Relaxed structures: NaTaO3

In NaTaO3, a fraction x of the Ta atoms was replaced by Nb. Every composition used one cell of 20 atoms with 4 of these sites, and the atoms and the lattice relaxed.

Na2TaNbO6 (P4/mmm), relaxed in LDA (Quantum ESPRESSO):
{"group": "P4/mmm", "cell": {"a": 5.541, "c": 3.918}, "sites": [["Na", "2f", 0, 0.5, 0], ["Nb", "1b", 0, 0, 0.5], ["O", "1a", 0, 0, 0], ["O", "1c", 0.5, 0.5, 0], ["O", "4k", 0.2499, 0.2499, 0.5], ["Ta", "1d", 0.5, 0.5, 0.5]]}

NaNbO3 (Pm-3m), relaxed in LDA (Quantum ESPRESSO):
{"group": "Pm-3m", "cell": {"a": 3.916}, "sites": [["Na", "1a", 0, 0, 0], ["Nb", "1b", 0.5, 0.5, 0.5], ["O", "3c", 0, 0.5, 0.5]]}
